Relaxed structures: PdTe2

In PdTe2, a fraction x of the Pd atoms was replaced by Zr. Every composition used one cell of 6 atoms with 2 of these sites, and the atoms and the lattice relaxed.

PdTe2 (C2/m), relaxed in PBEsol (VASP):
{"group": "C2/m", "cell": {"a": 6.996, "b": 4.042, "c": 5.066, "beta": 90.04}, "sites": [["Pd", "2a", 0, 0, 0], ["Te", "4i", 0.166, 0.5, 0.7329]]}

ZrTe2 (C2/m), relaxed in PBEsol (VASP):
{"group": "C2/m", "cell": {"a": 6.708, "b": 3.874, "c": 6.586, "beta": 90.16}, "sites": [["Te", "4i", 0.1661, 0.5, 0.7242], ["Zr", "2a", 0, 0, 0]]}
